Relaxed structures: SnZrBr6

Films of SnZrBr6 with (11-20) faces were cut to different thicknesses. Each has the bulk's composition, and bare surfaces. The in-plane lattice was held at the bulk's, and all atoms relaxed.

SnZrBr6 (R-3), relaxed in r2SCAN+D3(BJ)-ATM:
{"group": "R-3", "cell": {"a": 6.838, "c": 18.918}, "sites": [["Br", "18f", 0.0051, 0.3626, 0.5875], ["Sn", "3b", 0, 0, 0.5], ["Zr", "3a", 0, 0, 0]]}

The (11-20) surface of SnZrBr6 (R-3), 6.8 Å film, relaxed in r2SCAN:
16
Lattice="10.1845 -0.0281 0 -0.8098 7.4454 0 0 0 18.9323" pbc="T T F"
Br 0.32 6.622 6.392
Br 6.675 4.593 6.572
Br 4.495 1.662 6.669
Sn -0.313 4.321 7.229
Zr 4.861 3.64 8.144
Br 2.331 3.85 8.651
Br 8.994 1.069 8.792
Br 5.001 6.217 9.152
Br 9.061 4.909 9.78
Br 5.878 2.612 10.14
Br 1.546 7.304 10.282
Zr 10.011 0.041 10.788
Sn 4.191 6.833 11.704
Br 0.193 2.047 12.264
Br 7.387 6.533 12.36
Br 3.557 4.532 12.54

The (11-20) surface of SnZrBr6 (R-3), 6.8 Å film, relaxed in PBEsol:
16
Lattice="10.0498 -0.0046 0 -0.7823 7.3372 0 0 0 18.9323" pbc="T T F"
Br 4.322 1.782 6.535
Br 0.253 6.488 6.464
Br 6.758 4.435 6.631
Sn -0.314 4.196 7.379
Zr 4.801 3.624 8.13
Br 8.893 1.121 8.841
Br 2.321 3.811 8.782
Br 4.96 6.189 8.969
Br 8.942 4.81 9.963
Br 5.79 2.54 10.091
Br 1.53 7.192 10.15
Zr 9.883 0.038 10.803
Sn 4.166 6.808 11.553
Br 7.143 6.564 12.301
Br 0.312 1.884 12.397
Br 3.598 4.516 12.469

The (11-20) surface of SnZrBr6 (R-3), 6.8 Å film, relaxed in r2SCAN+D3(BJ)-ATM:
16
Lattice="10.1048 -0.0462 0 -0.8169 7.3949 0 0 0 18.9323" pbc="T T F"
Br 0.425 6.584 6.412
Br 6.592 4.547 6.606
Br 4.494 1.56 6.801
Sn -0.251 4.281 7.212
Zr 4.837 3.581 8.221
Br 8.878 1.025 8.695
Br 2.301 3.771 8.717
Br 4.948 6.166 9.197
Br 8.984 4.858 9.736
Br 5.871 2.603 10.237
Br 1.526 7.298 10.215
Zr 9.911 0.048 10.711
Sn 4.078 6.789 11.72
Br 0.15 2.114 12.132
Br 7.34 6.476 12.326
Br 3.402 4.485 12.52

The (11-20) surface of SnZrBr6 (R-3), 10.2 Å film, relaxed in r2SCAN:
24
Lattice="10.1845 -0.0281 0 -0.8098 7.4454 0 0 0 22.3442" pbc="T T F"
Br 3.16 3.218 5.971
Br 6.757 3.893 6.472
Br 0.755 6.571 6.581
Sn 0.245 4.272 7.545
Zr 4.636 4.027 7.835
Br 5.007 6.52 8.332
Br 9.182 1.259 9.194
Br 2.412 4.149 9.358
Br 5.653 2.58 9.694
Br 8.989 5.105 9.837
Br 2.408 0.361 10.09
Zr 0 0 11.172
Sn 5.092 -0.014 11.172
Br 6.967 7.056 12.254
Br 0.386 2.312 12.507
Br 3.721 4.837 12.65
Br 6.963 3.269 12.986
Br 0.192 6.159 13.15
Br 4.368 0.897 14.012
Zr 4.738 3.39 14.509
Sn 9.13 3.146 14.799
Br 8.619 0.846 15.764
Br 2.618 3.524 15.872
Br 6.214 4.2 16.373

The (11-20) surface of SnZrBr6 (R-3), 10.2 Å film, relaxed in PBEsol:
24
Lattice="10.0498 -0.0046 0 -0.7823 7.3372 0 0 0 22.3442" pbc="T T F"
Br 3.047 3.27 6.03
Br 6.673 3.81 6.52
Br 0.651 6.465 6.62
Sn 0.253 4.155 7.609
Zr 4.57 3.992 7.883
Br 4.983 6.457 8.37
Br 9.047 1.262 9.194
Br 2.405 4.095 9.428
Br 5.606 2.539 9.71
Br 8.867 5.025 9.889
Br 2.371 0.339 10.058
Zr 0 0 11.172
Sn 5.025 -0.002 11.172
Br 6.896 6.993 12.286
Br 0.401 2.308 12.455
Br 3.662 4.794 12.634
Br 6.862 3.237 12.916
Br 0.22 6.071 13.15
Br 4.284 0.875 13.975
Zr 4.697 3.341 14.461
Sn 9.014 3.178 14.735
Br 8.617 0.868 15.724
Br 2.595 3.522 15.825
Br 6.22 4.062 16.315

The (11-20) surface of SnZrBr6 (R-3), 10.2 Å film, relaxed in r2SCAN+D3(BJ)-ATM:
24
Lattice="10.1048 -0.0462 0 -0.8169 7.3949 0 0 0 22.3442" pbc="T T F"
Br 3.148 3.124 6.01
Br 6.733 3.861 6.514
Br 0.711 6.529 6.604
Sn 0.197 4.228 7.561
Zr 4.599 3.995 7.862
Br 4.954 6.496 8.329
Br 9.069 1.213 9.195
Br 2.372 4.123 9.371
Br 5.615 2.581 9.739
Br 8.888 5.024 9.871
Br 2.388 0.369 10.062
Zr 0 0 11.172
Sn 5.052 -0.023 11.172
Br 6.9 6.98 12.283
Br 0.4 2.325 12.473
Br 3.673 4.768 12.606
Br 6.915 3.226 12.974
Br 0.219 6.135 13.149
Br 4.334 0.852 14.015
Zr 4.689 3.353 14.482
Sn 9.091 3.121 14.783
Br 8.577 0.82 15.74
Br 2.555 3.488 15.83
Br 6.14 4.225 16.334

The (11-20) surface of SnZrBr6 (R-3), 10.2 Å film, relaxed in HSE06:
24
Lattice="10.2853 0.029 0 -0.776 7.495 0 0 0 22.3442" pbc="T T F"
Br 3.185 3.27 5.953
Br 6.763 3.965 6.364
Br 0.895 6.612 6.543
Sn 0.368 4.331 7.524
Zr 4.703 4.06 7.79
Br 5.098 6.531 8.339
Br 9.355 1.326 9.182
Br 2.52 4.184 9.351
Br 5.743 2.561 9.58
Br 9.181 5.237 9.808
Br 2.435 0.371 10.161
Zr 0 0 11.172
Sn 5.143 0.014 11.172
Br 7.074 7.153 12.183
Br 0.328 2.287 12.536
Br 3.766 4.963 12.765
Br 6.989 3.34 12.993
Br 0.154 6.198 13.163
Br 4.411 0.993 14.005
Zr 4.806 3.464 14.554
Sn 9.142 3.193 14.82
Br 8.615 0.912 15.801
Br 2.747 3.559 15.98
Br 6.324 4.254 16.391

The (11-20) surface of SnZrBr6 (R-3), 13.6 Å film, relaxed in r2SCAN:
32
Lattice="10.1845 -0.0281 0 -0.8098 7.4454 0 0 0 25.7562" pbc="T T F"
Br 2.259 3.284 5.713
Br 5.846 3.171 5.89
Br 0.34 6.638 6.485
Sn -0.058 4.236 7.208
Zr 4.08 3.968 7.486
Br 4.544 6.403 7.545
Br 1.908 4.088 9.135
Br 8.687 1.367 9.428
Br 5.214 2.935 9.501
Br 8.548 5.236 9.966
Br 2.136 0.245 10.125
Zr 9.996 -0.01 11.083
Sn 4.69 7.413 11.343
Br 0.503 2.358 12.485
Br 3.775 5.066 12.51
Br 7.832 -0.01 12.797
Br 7.04 3.691 12.959
Br 0.103 6.088 13.246
Br 4.184 1.351 13.271
Sn 9.372 3.713 14.414
Zr 4.876 3.69 14.674
Br 2.551 3.463 15.631
Br 5.514 5.89 15.79
Br 9.658 0.746 16.255
Br 6.185 2.314 16.328
Br 1.97 7.066 16.621
Br 9.518 4.723 18.211
Zr -0.202 7.186 18.27
Sn 3.936 6.918 18.549
Br 3.538 4.516 19.272
Br 9.026 0.51 19.867
Br 2.429 0.424 20.044

The (11-20) surface of SnZrBr6 (R-3), 13.6 Å film, relaxed in PBEsol:
32
Lattice="10.0498 -0.0046 0 -0.7823 7.3372 0 0 0 25.7562" pbc="T T F"
Br 2.462 3.21 5.933
Br 6.051 3.322 6.125
Br 0.462 6.492 6.673
Sn 0.077 4.109 7.467
Zr 4.208 3.92 7.702
Br 4.596 6.361 7.902
Br 8.799 1.232 9.259
Br 2.085 3.936 9.346
Br 5.38 2.809 9.662
Br 8.631 5.02 10.035
Br 2.259 0.153 10.184
Zr 9.139 7.294 11.101
Sn 5.207 0.041 11.261
Br 0.533 2.306 12.378
Br 3.704 4.964 12.475
Br 7.717 -0.001 12.606
Br 6.967 3.663 13.15
Br 0.147 6.039 13.282
Br 4.101 1.36 13.378
Sn 9.476 3.62 14.495
Zr 4.762 3.705 14.655
Br 2.374 3.513 15.572
Br 5.27 5.979 15.721
Br 9.304 0.852 16.094
Br 1.766 7.068 16.411
Br 5.884 2.43 16.497
Br 9.306 4.638 17.854
Zr -0.357 7.083 18.054
Sn 3.775 6.894 18.289
Br 3.39 4.511 19.083
Br 8.633 0.34 19.632
Br 2.172 0.456 19.823

The (11-20) surface of SnZrBr6 (R-3), 13.6 Å film, relaxed in r2SCAN+D3(BJ)-ATM:
32
Lattice="10.1048 -0.0462 0 -0.8169 7.3949 0 0 0 25.7562" pbc="T T F"
Br 2.302 3.201 5.844
Br 5.912 3.19 6.093
Br 0.307 6.579 6.509
Sn -0.078 4.192 7.288
Zr 4.071 3.971 7.615
Br 4.499 6.417 7.636
Br 1.875 4.123 9.232
Br 8.555 1.382 9.446
Br 5.156 2.962 9.664
Br 8.423 5.209 9.954
Br 2.104 0.307 10.066
Zr 9.91 0.011 11.069
Sn 4.636 7.315 11.358
Br 0.514 2.373 12.47
Br 3.695 5.001 12.576
Br 7.775 -0.021 12.816
Br 6.973 3.649 12.94
Br 0.132 6.068 13.18
Br 4.13 1.302 13.286
Sn 9.296 3.708 14.398
Zr 4.839 3.617 14.687
Br 2.54 3.367 15.69
Br 5.509 5.814 15.802
Br 9.593 0.666 16.092
Br 6.194 2.246 16.31
Br 1.952 6.947 16.524
Br 9.432 4.606 18.121
Zr -0.244 7.098 18.141
Sn 3.905 6.877 18.468
Br 3.52 4.49 19.247
Br 8.837 0.438 19.663
Br 2.342 0.473 19.912

The (11-20) surface of SnZrBr6 (R-3), 17.1 Å film, relaxed in r2SCAN:
40
Lattice="10.1845 -0.0281 0 -0.8098 7.4454 0 0 0 29.1681" pbc="T T F"
Br 2.73 3.067 5.973
Br 6.368 2.99 6.383
Br 0.532 6.414 6.459
Sn 0.162 4.124 7.486
Zr 4.425 3.839 7.731
Br 4.883 6.284 7.664
Br 8.8 1.133 9.102
Br 2.253 4.117 9.32
Br 2.249 0.233 9.915
Br 5.495 2.897 9.916
Br 8.799 5.099 9.93
Zr 10.116 0.02 10.963
Sn 5.332 0.125 11.159
Br 0.428 2.398 12.131
Br 7.719 0.039 12.476
Br 3.641 5.088 12.609
Br 0.042 6.317 13.193
Br 4.082 1.398 13.33
Br 7.004 3.78 13.396
Sn -0.405 3.723 14.584
Zr 4.687 3.709 14.584
Br 2.371 3.637 15.772
Br 5.292 6.019 15.839
Br 9.333 1.101 15.975
Br 5.734 2.329 16.559
Br 1.655 7.378 16.692
Br 8.946 5.019 17.037
Sn 4.042 7.292 18.009
Zr -0.741 7.398 18.205
Br 0.575 2.318 19.238
Br 3.88 4.52 19.253
Br 7.126 7.184 19.253
Br 7.122 3.3 19.848
Br 0.574 6.285 20.066
Zr 4.949 3.578 21.437
Br 4.492 1.133 21.504
Sn 9.213 3.294 21.682
Br 8.842 1.003 22.709
Br 3.006 4.428 22.786
Br 6.645 4.351 23.195

The (11-20) surface of SnZrBr6 (R-3), 17.1 Å film, relaxed in PBEsol:
40
Lattice="10.0498 -0.0046 0 -0.7823 7.3372 0 0 0 29.1681" pbc="T T F"
Br 2.868 3.194 6.045
Br 6.502 3.405 6.517
Br 0.515 6.367 6.572
Sn 0.193 4.06 7.582
Zr 4.458 3.924 7.874
Br 4.815 6.39 8.093
Br 8.878 1.158 9.05
Br 2.292 3.988 9.42
Br 5.529 2.75 9.913
Br 2.292 0.176 9.981
Br 8.772 4.991 9.952
Zr 9.942 0.025 11.036
Sn 4.991 0.1 11.15
Br 0.463 2.348 12.151
Br 6.855 7.291 12.349
Br 3.579 4.934 12.565
Br 0.129 6.208 13.21
Br 6.928 3.636 13.368
Br 3.969 1.347 13.476
Sn -0.391 3.669 14.584
Zr 4.634 3.666 14.584
Br 5.299 5.985 15.693
Br 2.339 3.697 15.8
Br 9.138 1.124 15.958
Br 5.689 2.398 16.603
Br 2.413 0.042 16.82
Br 8.804 4.985 17.017
Sn 4.276 7.232 18.018
Zr -0.674 7.308 18.132
Br 0.495 2.341 19.216
Br 6.976 7.156 19.187
Br 3.738 4.582 19.255
Br 6.976 3.344 19.748
Br 0.39 6.174 20.118
Br 4.453 0.943 21.075
Zr 4.81 3.409 21.295
Sn 9.074 3.273 21.586
Br 8.753 0.965 22.596
Br 2.765 3.927 22.651
Br 6.399 4.138 23.123

The (11-20) surface of SnZrBr6 (R-3), 17.1 Å film, relaxed in r2SCAN+D3(BJ)-ATM:
40
Lattice="10.1048 -0.0462 0 -0.8169 7.3949 0 0 0 29.1681" pbc="T T F"
Br 2.748 2.979 6.049
Br 6.397 3.01 6.505
Br 0.457 6.367 6.532
Sn 0.089 4.083 7.57
Br 4.812 6.271 7.732
Zr 4.396 3.815 7.804
Br 8.692 1.088 9.145
Br 2.215 4.087 9.375
Br 2.236 0.23 9.933
Br 5.445 2.884 10.003
Br 8.692 5.021 9.998
Zr 10.031 0.007 11.008
Sn 5.286 0.112 11.168
Br 0.447 2.404 12.137
Br 7.663 0.031 12.527
Br 3.574 5.037 12.618
Br 0.059 6.29 13.225
Br 4.036 1.358 13.353
Br 6.948 3.746 13.376
Sn -0.408 3.697 14.584
Zr 4.644 3.674 14.584
Br 2.34 3.603 15.792
Br 5.252 5.991 15.815
Br 9.229 1.059 15.943
Br 5.714 2.311 16.55
Br 1.624 7.317 16.641
Br 8.841 4.944 17.031
Sn 4.002 7.237 18
Zr -0.743 7.342 18.16
Br 0.596 2.327 19.17
Br 3.843 4.465 19.165
Br 7.052 7.119 19.235
Br 7.073 3.262 19.794
Br 0.596 6.26 20.023
Br 4.476 1.077 21.436
Zr 4.892 3.534 21.365
Sn 9.199 3.266 21.598
Br 8.83 0.982 22.637
Br 2.891 4.338 22.663
Br 6.54 4.369 23.119

The (11-20) surface of SnZrBr6 (R-3), 17.1 Å film, relaxed in HSE06:
40
Lattice="10.2853 0.029 0 -0.776 7.495 0 0 0 29.1681" pbc="T T F"
Br 2.682 3.135 5.839
Br 6.278 2.907 6.164
Br 0.604 6.468 6.367
Sn 0.222 4.173 7.366
Br 4.966 6.245 7.526
Zr 4.439 3.828 7.586
Br 8.982 1.192 9.042
Br 2.309 4.1 9.208
Br 5.554 2.879 9.73
Br 2.274 0.19 9.944
Br 8.946 5.206 9.881
Zr 10.222 0.049 10.921
Sn 5.377 0.149 11.149
Br 0.392 2.354 12.132
Br 7.792 0.061 12.384
Br 3.759 5.145 12.589
Br 0.025 6.331 13.164
Br 4.162 1.469 13.313
Br 7.08 3.827 13.446
Sn -0.388 3.747 14.584
Zr 4.755 3.762 14.584
Br 2.429 3.697 15.722
Br 5.348 6.055 15.855
Br 9.485 1.193 16.004
Br 5.751 2.379 16.579
Br 1.718 7.463 16.784
Br 9.117 5.17 17.036
Sn 4.133 7.375 18.019
Zr -0.712 7.475 18.247
Br 7.235 7.334 19.224
Br 0.564 2.318 19.287
Br 3.955 4.645 19.438
Br 7.2 3.423 19.96
Br 0.527 6.332 20.126
Br 4.543 1.279 21.642
Zr 5.071 3.696 21.583
Sn 9.287 3.351 21.802
Br 8.905 1.056 22.801
Br 3.231 4.617 23.004
Br 6.827 4.389 23.329
